Relaxed structures: GeSi2N4

One point defect at a time was put into GeSi2N4: N vacancy (site 3 of 8); Si vacancy (site 1 of 4). The perfect cell has 28 atoms. Its lattice was held, and the atoms relaxed.

A neutral N vacancy (site 3 of 8) in GeSi2N4 (Pm), 28-atom cell, spin-polarized, relaxed in PBEsol (Quantum ESPRESSO):
27
Lattice="0 -5.9298 0 7.7905 0 -0.0173 3.8803 2.9649 6.6923" pbc="T T T"
N 5.215 -2.965 0.244
N 5.235 0 0.256
Si 5.237 -4.442 1.157
Si 5.237 -1.488 1.157
Si 2.299 -4.44 1.556
Si 2.299 -1.49 1.556
N 1.493 -2.965 2.038
N 1.5 0 2.024
N 6.688 -4.439 2.085
N 6.688 -1.49 2.085
N 3.905 -4.454 2.259
N 3.905 -1.476 2.259
Ge 7.553 0 2.626
Ge 7.553 -2.965 2.689
Si 4.225 -1.482 3.991
Si 4.225 1.482 3.991
N 7.646 0 4.449
N 4.998 -2.965 4.459
N 7.757 -2.965 4.505
N 10.409 -1.455 4.697
N 10.409 1.455 4.697
Ge 9.481 -2.965 5.141
Ge 9.382 0 5.118
Si 6.191 0 5.44
Si 6.357 -2.965 5.548
N 6.268 -1.462 6.486
N 6.268 1.462 6.486

A neutral Si vacancy (site 1 of 4) in GeSi2N4 (Pm), 28-atom cell, spin-polarized, relaxed in PBEsol (Quantum ESPRESSO):
27
Lattice="0 -5.9298 0 7.7905 0 -0.0173 3.8803 2.9649 6.6923" pbc="T T T"
N 5.264 -2.965 0.27
N 5.246 0 0.278
Si 5.215 -4.442 1.169
Si 5.215 -1.488 1.169
Si 2.284 -4.454 1.546
Si 2.284 -1.476 1.546
N 1.479 -2.965 1.987
N 6.668 -4.443 2.1
N 6.668 -1.487 2.1
N 1.449 0 2.059
N 3.869 -4.415 2.241
N 3.869 -1.515 2.241
Ge 7.556 -2.965 2.625
Ge 7.487 0 2.705
Si 4.169 -1.481 3.956
Si 4.169 1.481 3.956
N 4.956 0 4.255
N 4.975 -2.965 4.397
N 7.757 -2.965 4.459
N 7.769 0 4.497
N 10.409 -1.493 4.723
N 10.409 1.493 4.723
Ge 9.46 -2.965 5.17
Ge 9.474 0 5.16
Si 6.333 -2.965 5.477
N 6.303 -1.651 6.552
N 6.303 1.651 6.552
